Relaxed structures: LaSbP2

In LaSbP2, one La atom in 9 was replaced by Ca, Sr or Ba. All runs used one cell of 36 atoms, in which the atoms and the lattice relaxed.

LaSbP2 (Cm), relaxed in r2SCAN+rVV10:
{"group": "Cm", "cell": {"a": 11.298, "b": 3.988, "c": 4.334, "beta": 91.69}, "sites": [["La", "2a", 0.0012, 0, 0.0002], ["P", "2a", 0.2215, 0.5, 0.9535], ["P", "2a", 0.4537, 0, 0.4975], ["Sb", "2a", 0.2374, 0, 0.5473]]}

Ca substituting for La in LaSbP2 (Cm), 1 in 9, relaxed in r2SCAN:
36
Lattice="-5.8063 5.9388 4.3589 -5.8063 -5.9388 4.3589 5.5217 5.9388 8.7239" pbc="T T T"
P -0.556 1.959 2.153
Sb -2.996 -1.987 2.415
Sb -2.996 1.987 2.415
P -3.272 0 4.165
P -3.278 3.962 4.178
La -5.798 -2.017 4.352
La -5.798 2.017 4.352
P -6.412 0 6.506
P -0.666 1.976 6.526
P -6.362 3.98 6.512
P -0.649 5.939 6.53
Sb 2.588 3.963 6.746
Sb -3.105 5.939 6.712
Sb -3.117 -1.974 6.761
Sb -8.873 0 6.817
Sb -3.117 1.974 6.761
P -3.372 0 8.521
P -9.084 1.977 8.537
P -3.368 3.962 8.504
P 2.3 5.939 8.504
P -3.368 7.916 8.504
La -5.906 -1.982 8.692
La -5.906 1.982 8.692
La -0.182 3.955 8.721
La -5.873 5.939 8.694
Ca 5.352 5.939 8.721
P -0.769 1.961 10.899
P -6.473 3.963 10.885
P -0.762 5.939 10.9
P -0.769 9.917 10.899
Sb -3.218 1.976 11.105
Sb -3.212 5.939 11.127
P -3.468 3.948 12.872
P -3.468 7.929 12.872
La -5.988 1.983 13.08
La -5.978 5.939 13.097

Ca substituting for La in LaSbP2 (Cm), 1 in 9, relaxed in PBEsol:
36
Lattice="-5.658 5.8865 4.2766 -5.658 -5.8865 4.2766 5.3761 5.8865 8.553" pbc="T T T"
P -0.495 1.938 2.105
Sb -2.941 -1.97 2.32
Sb -2.941 1.97 2.32
P -3.227 0 4.128
P -3.232 3.935 4.141
La -5.644 -1.994 4.267
La -5.644 1.994 4.267
P -6.199 0 6.376
P -0.604 1.959 6.396
P -6.153 3.948 6.382
P -0.581 5.887 6.406
Sb -3.045 5.887 6.535
Sb -3.061 -1.951 6.589
Sb -8.665 0 6.645
Sb -3.061 1.951 6.589
Sb 2.498 3.926 6.576
P -3.32 0 8.404
P -8.89 1.951 8.418
P -3.32 3.924 8.387
P 2.207 5.887 8.391
P -3.32 7.849 8.387
La -5.752 -1.964 8.526
La -5.752 1.964 8.526
La -5.72 5.887 8.53
La -0.177 3.917 8.555
Ca 5.239 5.887 8.553
P -0.706 1.935 10.694
P -6.262 3.927 10.673
P -0.698 5.887 10.686
P -0.706 9.838 10.694
Sb -3.16 1.961 10.853
Sb -3.153 5.887 10.868
P -3.415 3.915 12.671
P -3.415 7.858 12.671
La -5.835 1.969 12.832
La -5.823 5.887 12.838

Ca substituting for La in LaSbP2 (Cm), 1 in 9, relaxed in r2SCAN+rVV10:
36
Lattice="-5.774 5.9221 4.3387 -5.774 -5.9221 4.3387 5.4777 5.9221 8.6656" pbc="T T T"
P -0.551 1.952 2.137
Sb -2.986 -1.981 2.39
Sb -2.986 1.981 2.39
P -3.26 0 4.151
P -3.268 3.954 4.166
La -5.76 -2.01 4.333
La -5.76 2.01 4.333
P -6.375 0 6.471
P -0.666 1.97 6.485
P -6.325 3.971 6.475
P -0.648 5.922 6.49
Sb -3.111 -1.967 6.714
Sb -3.111 1.967 6.714
Sb 2.56 3.952 6.697
Sb -3.1 5.922 6.662
Sb -8.832 0 6.775
P -3.363 0 8.484
P -9.042 1.968 8.504
P -3.359 3.95 8.465
P 2.279 5.922 8.465
P -3.359 7.894 8.465
La -5.874 -1.976 8.647
La -5.874 1.976 8.647
La -5.84 5.922 8.65
La -0.185 3.943 8.671
Ca 5.331 5.922 8.665
P -0.77 1.953 10.836
P -6.44 3.952 10.824
P -0.765 5.922 10.832
P -0.77 9.891 10.836
Sb -3.214 1.97 11.035
Sb -3.209 5.922 11.052
P -3.462 3.938 12.808
P -3.462 7.906 12.808
La -5.959 1.979 13.01
La -5.95 5.922 13.024

Sr substituting for La in LaSbP2 (Cm), 1 in 9, relaxed in r2SCAN:
36
Lattice="-5.8186 5.9552 4.3813 -5.8186 -5.9552 4.3813 5.5294 5.9552 8.7635" pbc="T T T"
P -0.565 2.007 2.214
Sb -3.007 -1.994 2.432
Sb -3.007 1.994 2.432
P -3.288 0 4.18
P -3.27 3.963 4.186
P -6.398 0 6.542
P -0.671 1.982 6.559
P -6.383 3.948 6.595
P -0.679 5.955 6.557
Sb -3.124 -1.983 6.796
Sb -8.853 0 6.842
Sb -3.124 1.983 6.796
Sb 2.585 3.971 6.786
Sb -3.131 5.955 6.769
P -3.381 3.976 8.543
P 2.278 5.955 8.536
P -3.381 7.935 8.543
P -3.374 0 8.553
P -9.088 1.992 8.568
La -0.196 3.977 8.748
La -5.902 5.955 8.746
La -5.913 -1.98 8.752
La -5.913 1.98 8.752
Sr 5.457 5.955 8.765
P -0.793 2.009 10.901
P -6.49 3.974 10.941
P -0.793 9.901 10.901
P -0.767 5.955 10.952
Sb -3.233 1.985 11.168
Sb -3.218 5.955 11.185
P -3.479 3.961 12.932
P -3.479 7.949 12.932
La -6.015 1.978 13.13
La -0.286 3.941 13.134
La -0.286 7.97 13.134
La -6.001 5.955 13.152

Sr substituting for La in LaSbP2 (Cm), 1 in 9, relaxed in PBEsol:
36
Lattice="-5.6723 5.9022 4.2984 -5.6723 -5.9022 4.2984 5.3837 5.9022 8.5885" pbc="T T T"
P -0.507 1.988 2.164
Sb -2.955 -1.978 2.336
Sb -2.955 1.978 2.336
P -3.242 0 4.143
P -3.218 3.93 4.149
P -6.187 0 6.412
P -0.61 1.964 6.427
P -0.614 5.902 6.43
P -6.179 3.914 6.462
Sb -3.069 -1.961 6.619
Sb -3.069 1.961 6.619
Sb 2.495 3.935 6.615
Sb -3.075 5.902 6.591
Sb -8.648 0 6.673
P -3.319 0 8.432
P -8.891 1.972 8.448
P -3.335 3.939 8.422
P 2.178 5.902 8.423
P -3.335 7.865 8.422
La -5.756 -1.961 8.584
La -5.756 1.961 8.584
La -0.192 3.939 8.578
La -5.75 5.902 8.579
Sr 5.306 5.902 8.589
P -0.732 1.985 10.691
P -6.282 3.938 10.726
P -0.707 5.902 10.733
P -0.732 9.819 10.691
Sb -3.178 1.967 10.914
Sb -3.163 5.902 10.921
P -3.429 3.926 12.727
P -3.429 7.879 12.727
La -5.865 1.964 12.876
La -0.277 3.91 12.875
La -5.842 5.902 12.892
La -0.277 7.894 12.875

Sr substituting for La in LaSbP2 (Cm), 1 in 9, relaxed in r2SCAN+rVV10:
36
Lattice="-5.7872 5.937 4.361 -5.7872 -5.937 4.361 5.486 5.937 8.7046" pbc="T T T"
P -0.561 1.999 2.196
Sb -2.998 -1.988 2.408
Sb -2.998 1.988 2.408
P -3.275 0 4.168
P -3.258 3.952 4.174
P -6.363 0 6.507
P -0.671 1.975 6.518
P -0.678 5.937 6.518
P -6.349 3.938 6.557
Sb -3.119 -1.976 6.748
Sb -3.119 1.976 6.748
Sb 2.557 3.959 6.735
Sb -3.126 5.937 6.719
Sb -8.814 0 6.799
P -3.364 0 8.514
P -9.045 1.985 8.535
P -3.372 3.963 8.504
P 2.255 5.937 8.497
P -3.372 7.911 8.504
La -5.88 -1.974 8.707
La -5.88 1.974 8.707
La -0.198 3.964 8.698
La -5.87 5.937 8.701
Sr 5.421 5.937 8.707
P -0.794 2.001 10.837
P -0.794 9.873 10.837
P -6.458 3.962 10.879
P -0.772 5.937 10.884
Sb -3.23 1.978 11.096
Sb -3.218 5.937 11.109
P -3.473 3.949 12.868
P -3.473 7.925 12.868
La -5.986 1.973 13.059
La -0.292 3.93 13.057
La -5.971 5.937 13.08
La -0.292 7.944 13.057

Ba substituting for La in LaSbP2 (Cm), 1 in 9, relaxed in r2SCAN:
36
Lattice="-5.8345 5.9733 4.4074 -5.8345 -5.9733 4.4074 5.5443 5.9733 8.8152" pbc="T T T"
P -0.564 2.05 2.281
Sb -3.009 -2 2.456
Sb -3.009 2 2.456
P -3.301 0 4.202
P -3.253 3.957 4.202
P -6.392 0 6.583
P -0.672 1.989 6.6
P -0.71 5.973 6.591
P -6.399 3.923 6.688
Sb -3.129 -1.992 6.838
Sb -3.129 1.992 6.838
Sb 2.583 3.973 6.835
Sb -3.16 5.973 6.83
Sb -8.842 0 6.884
P -3.371 0 8.59
P -9.088 2.017 8.609
P -3.391 3.991 8.59
P 2.243 5.973 8.575
P -3.391 7.956 8.59
La -5.918 -1.977 8.822
La -5.918 1.977 8.822
La -0.214 4.001 8.782
La -5.929 5.973 8.811
Ba 5.498 5.973 8.807
P -0.821 2.06 10.91
P -0.821 9.886 10.91
P -6.507 3.985 11.008
P -0.767 5.973 11.019
Sb -3.251 2 11.242
Sb -3.22 5.973 11.261
P -3.486 3.975 13.008
P -3.486 7.971 13.008
La -6.048 1.973 13.189
La -0.287 3.962 13.208
La -6.023 5.973 13.218
La -0.287 7.984 13.208

Ba substituting for La in LaSbP2 (Cm), 1 in 9, relaxed in PBEsol:
36
Lattice="-5.6871 5.9209 4.3226 -5.6871 -5.9209 4.3226 5.3931 5.9209 8.6308" pbc="T T T"
P -0.508 2.032 2.227
Sb -2.96 -1.982 2.354
Sb -2.96 1.982 2.354
P -3.253 0 4.159
P -3.2 3.921 4.162
P -6.182 0 6.453
P -0.614 1.972 6.463
P -6.195 3.889 6.55
P -0.654 5.921 6.456
Sb -3.112 5.921 6.646
Sb -3.076 -1.972 6.657
Sb -8.638 0 6.715
Sb -3.076 1.972 6.657
Sb 2.493 3.94 6.661
P -3.314 0 8.463
P -8.887 2 8.485
P -3.348 3.957 8.463
P 2.138 5.921 8.46
P -3.348 7.884 8.463
La -0.21 3.964 8.603
La -5.776 5.921 8.639
Ba 5.332 5.921 8.619
La -5.757 -1.957 8.65
La -5.757 1.957 8.65
P -0.759 2.038 10.691
P -0.759 9.804 10.691
P -6.301 3.949 10.785
P -0.712 5.921 10.789
Sb -3.195 1.981 10.983
Sb -3.169 5.921 10.985
P -3.439 3.939 12.793
P -3.439 7.902 12.793
La -5.898 1.957 12.926
La -0.279 3.931 12.94
La -0.279 7.91 12.94
La -5.86 5.921 12.95

Ba substituting for La in LaSbP2 (Cm), 1 in 9, relaxed in r2SCAN+rVV10:
36
Lattice="-5.8042 5.9545 4.3873 -5.8042 -5.9545 4.3873 5.4989 5.9545 8.7531" pbc="T T T"
P -0.563 2.043 2.262
Sb -3.002 -1.993 2.431
Sb -3.002 1.993 2.431
P -3.288 0 4.189
P -3.242 3.945 4.188
P -6.358 0 6.549
P -0.711 5.955 6.549
P -0.674 1.982 6.558
P -6.367 3.912 6.65
Sb -3.125 -1.986 6.789
Sb -8.804 0 6.843
Sb -3.125 1.986 6.789
Sb 2.554 3.962 6.782
Sb -3.157 5.955 6.779
P 2.217 5.955 8.536
P -3.362 0 8.55
P -9.046 2.01 8.576
P -3.384 3.979 8.551
P -3.384 7.93 8.551
La -0.217 3.988 8.73
Ba 5.454 5.955 8.745
La -5.885 -1.97 8.777
La -5.885 1.97 8.777
La -5.898 5.955 8.766
P -0.825 2.052 10.843
P -0.825 9.857 10.843
P -6.478 3.972 10.945
P -0.774 5.955 10.949
Sb -3.25 1.992 11.169
Sb -3.222 5.955 11.182
P -3.483 3.962 12.942
P -3.483 7.947 12.942
La -6.021 1.967 13.117
La -0.295 3.95 13.129
La -5.993 5.955 13.145
La -0.295 7.959 13.129
